Relaxed structures: Ca6Mg2O

In Ca6Mg2O, one O atom in 4 was replaced by N, P or Cl. All runs used one cell of 36 atoms, in which the atoms and the lattice relaxed.

Ca6Mg2O (Fm-3m), relaxed in r2SCAN+rVV10:
{"group": "Fm-3m", "cell": {"a": 10.208}, "sites": [["Ca", "24e", 0, 0, 0.2406], ["Mg", "8c", 0.25, 0.25, 0.25], ["O", "4a", 0, 0, 0]]}

Ca6Mg2O (Fm-3m), relaxed in HSE06:
{"group": "Fm-3m", "cell": {"a": 10.279}, "sites": [["Ca", "24e", 0, 0, 0.2409], ["Mg", "8c", 0.25, 0.25, 0.25], ["O", "4a", 0, 0, 0]]}

N substituting for O in Ca6Mg2O (Fm-3m), 1 in 4, relaxed in r2SCAN:
{"group": "Pm-3m", "cell": {"a": 10.262}, "sites": [["Ca", "6e", 0, 0, 0.2367], ["Ca", "6f", 0.2401, 0.5, 0.5], ["Ca", "12h", 0, 0.2598, 0.5], ["Mg", "8g", 0.2521, 0.2521, 0.2521], ["N", "1a", 0, 0, 0], ["O", "3c", 0, 0.5, 0.5]]}

N substituting for O in Ca6Mg2O (Fm-3m), 1 in 4, relaxed in PBEsol:
{"group": "Pm-3m", "cell": {"a": 10.149}, "sites": [["Ca", "6e", 0, 0, 0.2373], ["Ca", "6f", 0.2408, 0.5, 0.5], ["Ca", "12h", 0, 0.2593, 0.5], ["Mg", "8g", 0.252, 0.252, 0.252], ["N", "1a", 0, 0, 0], ["O", "3c", 0, 0.5, 0.5]]}

N substituting for O in Ca6Mg2O (Fm-3m), 1 in 4, relaxed in r2SCAN+rVV10:
{"group": "Pm-3m", "cell": {"a": 10.229}, "sites": [["Ca", "6e", 0, 0, 0.237], ["Ca", "6f", 0.2403, 0.5, 0.5], ["Ca", "12h", 0, 0.2597, 0.5], ["Mg", "8g", 0.252, 0.252, 0.252], ["N", "1a", 0, 0, 0], ["O", "3c", 0, 0.5, 0.5]]}

N substituting for O in Ca6Mg2O (Fm-3m), 1 in 4, relaxed in HSE06:
{"group": "Pm-3m", "cell": {"a": 10.298}, "sites": [["Ca", "6e", 0, 0, 0.2366], ["Ca", "6f", 0.2403, 0.5, 0.5], ["Ca", "12h", 0, 0.2593, 0.5], ["Mg", "8g", 0.2522, 0.2522, 0.2522], ["N", "1a", 0, 0, 0], ["O", "3c", 0, 0.5, 0.5]]}

P substituting for O in Ca6Mg2O (Fm-3m), 1 in 4, relaxed in r2SCAN:
{"group": "Pm-3m", "cell": {"a": 10.396}, "sites": [["Ca", "6e", 0, 0, 0.2625], ["Ca", "6f", 0.2413, 0.5, 0.5], ["Ca", "12h", 0, 0.2645, 0.5], ["Mg", "8g", 0.2536, 0.2536, 0.2536], ["O", "3c", 0, 0.5, 0.5], ["P", "1a", 0, 0, 0]]}

P substituting for O in Ca6Mg2O (Fm-3m), 1 in 4, relaxed in PBEsol:
{"group": "Pm-3m", "cell": {"a": 10.278}, "sites": [["Ca", "6e", 0, 0, 0.2633], ["Ca", "6f", 0.2424, 0.5, 0.5], ["Ca", "12h", 0, 0.2642, 0.5], ["Mg", "8g", 0.2532, 0.2532, 0.2532], ["O", "3c", 0, 0.5, 0.5], ["P", "1a", 0, 0, 0]]}

P substituting for O in Ca6Mg2O (Fm-3m), 1 in 4, relaxed in r2SCAN+rVV10:
{"group": "Pm-3m", "cell": {"a": 10.362}, "sites": [["Ca", "6e", 0, 0, 0.2628], ["Ca", "6f", 0.2414, 0.5, 0.5], ["Ca", "12h", 0, 0.2644, 0.5], ["Mg", "8g", 0.2534, 0.2534, 0.2534], ["O", "3c", 0, 0.5, 0.5], ["P", "1a", 0, 0, 0]]}

P substituting for O in Ca6Mg2O (Fm-3m), 1 in 4, relaxed in HSE06:
{"group": "Pm-3m", "cell": {"a": 10.433}, "sites": [["Ca", "6e", 0, 0, 0.2625], ["Ca", "6f", 0.2416, 0.5, 0.5], ["Ca", "12h", 0, 0.2642, 0.5], ["Mg", "8g", 0.2538, 0.2538, 0.2538], ["O", "3c", 0, 0.5, 0.5], ["P", "1a", 0, 0, 0]]}

Cl substituting for O in Ca6Mg2O (Fm-3m), 1 in 4, relaxed in r2SCAN:
{"group": "Pm-3m", "cell": {"a": 10.354}, "sites": [["Ca", "6e", 0, 0, 0.2696], ["Ca", "6f", 0.243, 0.5, 0.5], ["Ca", "12h", 0, 0.2646, 0.5], ["Cl", "1a", 0, 0, 0], ["Mg", "8g", 0.2494, 0.2494, 0.2494], ["O", "3c", 0, 0.5, 0.5]]}

Cl substituting for O in Ca6Mg2O (Fm-3m), 1 in 4, relaxed in PBEsol:
{"group": "Pm-3m", "cell": {"a": 10.239}, "sites": [["Ca", "6e", 0, 0, 0.2692], ["Ca", "6f", 0.2436, 0.5, 0.5], ["Ca", "12h", 0, 0.264, 0.5], ["Cl", "1a", 0, 0, 0], ["Mg", "8g", 0.2492, 0.2492, 0.2492], ["O", "3c", 0, 0.5, 0.5]]}

Cl substituting for O in Ca6Mg2O (Fm-3m), 1 in 4, relaxed in r2SCAN+rVV10:
{"group": "Pm-3m", "cell": {"a": 10.319}, "sites": [["Ca", "6e", 0, 0, 0.2694], ["Ca", "6f", 0.2429, 0.5, 0.5], ["Ca", "12h", 0, 0.2644, 0.5], ["Cl", "1a", 0, 0, 0], ["Mg", "8g", 0.2493, 0.2493, 0.2493], ["O", "3c", 0, 0.5, 0.5]]}

Cl substituting for O in Ca6Mg2O (Fm-3m), 1 in 4, relaxed in HSE06:
{"group": "Pm-3m", "cell": {"a": 10.398}, "sites": [["Ca", "6e", 0, 0, 0.2705], ["Ca", "6f", 0.2438, 0.5, 0.5], ["Ca", "12h", 0, 0.2647, 0.5], ["Cl", "1a", 0, 0, 0], ["Mg", "8g", 0.2494, 0.2494, 0.2494], ["O", "3c", 0, 0.5, 0.5]]}
